Relaxed structures: Ba2SO

In Ba2SO, every Ba atom was replaced by Ca, Sr or Pb. Each began in the structure of Ba2SO, and the atoms and the lattice relaxed within its symmetry.

Ba2SO (Pmma), relaxed in r2SCAN (VASP):
{"group": "Pmma", "cell": {"a": 7.164, "b": 4.094, "c": 7.129}, "sites": [["Ba", "2e", 0.25, 0, 0.6429], ["Ba", "2f", 0.25, 0.5, 0.206], ["O", "2d", 0, 0.5, 0.5], ["S", "2a", 0, 0, 0]]}

Ba2SO (Pmma), relaxed in PBEsol (ABINIT):
{"group": "Pmma", "cell": {"a": 7.075, "b": 4.052, "c": 7.078}, "sites": [["Ba", "2e", 0.25, 0, 0.6427], ["Ba", "2f", 0.25, 0.5, 0.2052], ["O", "2d", 0, 0.5, 0.5], ["S", "2a", 0, 0, 0]]}

Ba2SO (Pmma), relaxed in N12 (VASP):
{"group": "Pmma", "cell": {"a": 7.076, "b": 4.061, "c": 7.064}, "sites": [["Ba", "2e", 0.25, 0, 0.6442], ["Ba", "2f", 0.25, 0.5, 0.2053], ["O", "2d", 0, 0.5, 0.5], ["S", "2a", 0, 0, 0]]}

Ba2SO (Pmma), relaxed in WC (SIESTA):
{"group": "Pmma", "cell": {"a": 7.074, "b": 4.051, "c": 7.091}, "sites": [["Ba", "2e", 0.25, 0, 0.6421], ["Ba", "2f", 0.25, 0.5, 0.2054], ["O", "2d", 0, 0.5, 0.5], ["S", "2a", 0, 0, 0]]}

Ca2SO (Pmma), unstable to distortion according to a learned potential, relaxed in PBEsol (ABINIT):
{"group": "Pmma", "cell": {"a": 6.33, "b": 3.598, "c": 6.255}, "sites": [["Ca", "2e", 0.25, 0, 0.644], ["Ca", "2f", 0.25, 0.5, 0.2059], ["O", "2d", 0, 0.5, 0.5], ["S", "2a", 0, 0, 0]]}

Ca2SO (Pmma), unstable to distortion according to a learned potential, relaxed in WC (SIESTA):
{"group": "Pmma", "cell": {"a": 6.344, "b": 3.607, "c": 6.28}, "sites": [["Ca", "2e", 0.25, 0, 0.6435], ["Ca", "2f", 0.25, 0.5, 0.2062], ["O", "2d", 0, 0.5, 0.5], ["S", "2a", 0, 0, 0]]}

Sr2SO (Pmma), relaxed in r2SCAN (VASP):
{"group": "Pmma", "cell": {"a": 6.782, "b": 3.872, "c": 6.726}, "sites": [["O", "2d", 0, 0.5, 0.5], ["S", "2a", 0, 0, 0], ["Sr", "2e", 0.25, 0, 0.6438], ["Sr", "2f", 0.25, 0.5, 0.2039]]}

Sr2SO (Pmma), relaxed in PBEsol (ABINIT):
{"group": "Pmma", "cell": {"a": 6.69, "b": 3.821, "c": 6.656}, "sites": [["O", "2d", 0, 0.5, 0.5], ["S", "2a", 0, 0, 0], ["Sr", "2e", 0.25, 0, 0.6437], ["Sr", "2f", 0.25, 0.5, 0.2043]]}

Sr2SO (Pmma), relaxed in WC (SIESTA):
{"group": "Pmma", "cell": {"a": 6.707, "b": 3.833, "c": 6.695}, "sites": [["O", "2d", 0, 0.5, 0.5], ["S", "2a", 0, 0, 0], ["Sr", "2e", 0.25, 0, 0.6429], ["Sr", "2f", 0.25, 0.5, 0.2044]]}

Pb2SO (Pmma), unstable to distortion according to a learned potential, relaxed in PBEsol (ABINIT):
{"group": "Pmma", "cell": {"a": 6.768, "b": 3.794, "c": 6.571}, "sites": [["O", "2d", 0, 0.5, 0.5], ["Pb", "2e", 0.25, 0, 0.6409], ["Pb", "2f", 0.25, 0.5, 0.2085], ["S", "2a", 0, 0, 0]]}

Pb2SO (Pmma), unstable to distortion according to a learned potential, relaxed in N12 (VASP):
{"group": "Pmma", "cell": {"a": 6.769, "b": 3.832, "c": 6.567}, "sites": [["O", "2d", 0, 0.5, 0.5], ["Pb", "2e", 0.25, 0, 0.6431], ["Pb", "2f", 0.25, 0.5, 0.2105], ["S", "2a", 0, 0, 0]]}

Pb2SO (Pmma), unstable to distortion according to a learned potential, relaxed in WC (SIESTA):
{"group": "Pmma", "cell": {"a": 6.796, "b": 3.815, "c": 6.639}, "sites": [["O", "2d", 0, 0.5, 0.5], ["Pb", "2e", 0.25, 0, 0.6399], ["Pb", "2f", 0.25, 0.5, 0.2078], ["S", "2a", 0, 0, 0]]}

Pb2SO (Pmma), held on the lattice of Ba2SO, relaxed in r2SCAN (VASP):
{"group": "Pmma", "cell": {"a": 7.165, "b": 4.092, "c": 7.129}, "sites": [["O", "2d", 0, 0.5, 0.5], ["Pb", "2e", 0.25, 0, 0.7024], ["Pb", "2f", 0.25, 0.5, 0.268], ["S", "2a", 0, 0, 0]]}

Pb2SO (Pmma), held on the lattice of Ba2SO, relaxed in PBEsol (ABINIT):
{"group": "Pmma", "cell": {"a": 7.075, "b": 4.052, "c": 7.078}, "sites": [["O", "2d", 0, 0.5, 0.5], ["Pb", "2e", 0.25, 0, 0.6626], ["Pb", "2f", 0.25, 0.5, 0.2273], ["S", "2a", 0, 0, 0]]}

Pb2SO (Pmma), held on the lattice of Ba2SO, relaxed in WC (SIESTA):
{"group": "Pmma", "cell": {"a": 7.074, "b": 4.052, "c": 7.091}, "sites": [["O", "2d", 0, 0.5, 0.5], ["Pb", "2e", 0.25, 0, 0.6494], ["Pb", "2f", 0.25, 0.5, 0.2144], ["S", "2a", 0, 0, 0]]}
